Relaxed structures: KInSn

In KInSn, one In atom in 8 was replaced by Ge, Hg or Pb. All runs used one cell of 24 atoms, in which the atoms and the lattice relaxed.

KInSn (F-43m), relaxed in PBEsol (Quantum ESPRESSO):
{"group": "F-43m", "cell": {"a": 7.267}, "sites": [["In", "4a", 0, 0, 0], ["K", "4b", 0, 0, 0.5], ["Sn", "4c", 0.25, 0.25, 0.25]]}

Ge substituting for In in KInSn (F-43m), 1 in 8, relaxed in PBEsol (Quantum ESPRESSO):
{"group": "F-43m", "cell": {"a": 14.53}, "sites": [["Ge", "4a", 0, 0, 0], ["In", "4b", 0, 0, 0.5], ["In", "24g", 0.0025, 0.25, 0.25], ["K", "4c", 0.25, 0.25, 0.25], ["K", "4d", 0.25, 0.25, 0.75], ["K", "24f", 0, 0, 0.2495], ["Sn", "16e", 0.1241, 0.1241, 0.8759], ["Sn", "16e", 0.1248, 0.1248, 0.3752]]}

Hg substituting for In in KInSn (F-43m), 1 in 8, relaxed in PBEsol (Quantum ESPRESSO):
{"group": "F-43m", "cell": {"a": 14.552}, "sites": [["Hg", "4a", 0, 0, 0], ["In", "4b", 0, 0, 0.5], ["In", "24g", 0.0018, 0.25, 0.75], ["K", "4c", 0.25, 0.25, 0.25], ["K", "4d", 0.25, 0.25, 0.75], ["K", "24f", 0, 0, 0.2481], ["Sn", "16e", 0.1247, 0.1247, 0.8753], ["Sn", "16e", 0.1249, 0.1249, 0.3751]]}

Pb substituting for In in KInSn (F-43m), 1 in 8, relaxed in PBEsol (Quantum ESPRESSO):
{"group": "F-43m", "cell": {"a": 14.627}, "sites": [["In", "4b", 0, 0, 0.5], ["In", "24g", 0.002, 0.25, 0.25], ["K", "4c", 0.25, 0.25, 0.25], ["K", "4d", 0.25, 0.25, 0.75], ["K", "24f", 0, 0, 0.2506], ["Pb", "4a", 0, 0, 0], ["Sn", "16e", 0.1249, 0.1249, 0.3751], ["Sn", "16e", 0.127, 0.127, 0.873]]}
